Ni5Ru3 (Amm2)

Ni5Ru3 was modelled from Ru (P63/mmc) by replacing 62.5% of the Ru by Ni in an ordered pattern.

Structure relaxed by r2SCAN in the program VASP. Relaxed separately: the machine-learned potential MACE-MPA-0.

Computing times, on virtual CPUs of a shared Intel Xeon server
Method | k-points | One run
r2SCAN (VASP) | 8×8×8 | not given
r2SCAN (GPAW) | 8×8×8 | 5.4 min on 8 CPUs
r2SCAN+rVV10 (VASP) | 8×8×8 | not given
RPA@PBEsol (VASP) | n/a | not given
MACE-MPA-0 | n/a | under 1 s on 1 CPU
One run is the wall time to compute the 8-atom cell from scratch, at fixed geometry with those k-points, plus any analysis of its bands, orbitals and charges, which differs between methods. The RPA's time for a cell covers about twenty starts of its program, on the primitive cell and several k-meshes, which count as one run.

The properties listed below are for a state with no moment on Ni. The density of states is a broadened average over interpolated bands, and can be 20% or more from the value at the Fermi level itself.

The crystal is orthorhombic (Amm2). Its primitive cell in POSCAR format:
Ni5Ru3
1.0
0 0 4.1248
5.1399 0 0
2.5699 4.4115 0
Ni Ru
5 3
Direct
0.25 0.8318 0.344
0.25 0.3242 0.344
0.25 0.333 0.8341
0.75 0.1768 0.6599
0.75 0.6633 0.6599
0.25 0.8337 0.8327
0.75 0.1681 0.1637
0.75 0.6691 0.1618

At 0 K, MACE-MPA-0 finds no imaginary vibration in a supercell of 64 atoms. In r2SCAN it is unstable against its elements. The RPA's numerical error is about 5 meV per atom in a crystal with a clear gap and 15 in one without (40 in a magnetic metal), or at times three times that, so it doesn't resolve smaller differences. Its formation energies count from magnetic elements whose own energies can be 0.1 to 0.2 eV per atom off. In RPA@PBEsol (VASP), at the r2SCAN geometry and so with some strain energy, this crystal's formation energy from the elements is 0.153 eV/atom, and its energy of mixing from Ru and Ni in the P63/mmc structure is 125.8 meV/atom.

Property | r2SCAN | MACE-MPA-0
Formation energy (eV/atom) | 0.153 | 0.118
Volume per atom (Å³) | 11.69 | 12.09
Bulk modulus (GPa) | n/a | 236
Density of states within 0.4 eV of E_F (states/eV per atom) | 1.48 | n/a

It has no band gap in r2SCAN, and the states at the Fermi level are mainly Ni d and Ru d.